LaPdAuAg (R3m)

The starting structure is a calculated one from the Alexandria database (agm005184842).

Method
The geometry is from r2SCAN (our DFT code, 500 eV cutoff) under symmetry constraints. Single-point runs followed with the hybrid HSE06 (our DFT code). Values from PBEsol (our DFT code) and the machine-learned potential PET-OMat-S follow a separate relaxation.

Computing times, on virtual CPUs of a shared AMD EPYC server
Method | k-points | One run
r2SCAN (our DFT code) | 10×10×10 | 82 s on 1 CPU
r2SCAN (VASP) | 10×10×10 | not given
PBEsol (our DFT code) | 10×10×10 | 55 s on 1 CPU
TM (VASP) | 10×10×10 | not given
r2SCAN+SOC (our DFT code) | 10×10×10 | 2.6 min on 1 CPU
HSE06 (our DFT code) | 10×10×10 | 3 min on 8 CPUs
PET-OMat-S | n/a | under 1 s on 1 CPU
One run is the wall time to compute the 4-atom cell from scratch, at fixed geometry with those k-points, plus any analysis of its bands, orbitals and charges, which differs between methods.

The Fermi velocity is from interpolated bands, which at times puts it 10 to 20% too low. HSE06 tends to make a metal's bands too wide and its moments too large, so a GGA is often nearer to measurement. The density of states is a broadened average over interpolated bands, and can be 20% or more from the value at the Fermi level itself.

Structure
data_LaPdAuAg
_symmetry_space_group_name_H-M 'R3m'
_symmetry_Int_Tables_number 160
_cell_length_a 4.651
_cell_length_b 4.651
_cell_length_c 14.285
_cell_angle_alpha 90
_cell_angle_beta 90
_cell_angle_gamma 120
loop_
_atom_site_label
_atom_site_fract_x
_atom_site_fract_y
_atom_site_fract_z
Pd1 0 0 0.2124
Ag1 0 0 0.5114
La1 0 0 0
Au1 0 0 0.7819

Properties
Property | r2SCAN | HSE06 | PBEsol | PET-OMat-S
Formation energy (eV/atom) | −0.615 | n/a | −0.533 | −0.597
Volume per atom (Å³) | 22.30 | n/a | 21.50 | 22.61
Bulk modulus (GPa) | n/a | n/a | 87 | 74
Density of states at E_F (states/eV per atom) | 0.37 | 0.33 | 0.43 | n/a
Shear modulus (GPa) | n/a | n/a | 24 | 22
Debye temperature from elasticity (K) | n/a | n/a | 183 | 174
Highest phonon at Γ (cm⁻¹) | n/a | n/a | 179 | 156
Mean Fermi velocity (10⁵ m/s) | 5.8 | 6.7 | 5.3 | n/a

It has no band gap in r2SCAN. It has none in HSE06 either.

Stability
At 0 K, PBEsol finds no imaginary vibration at the zone centre.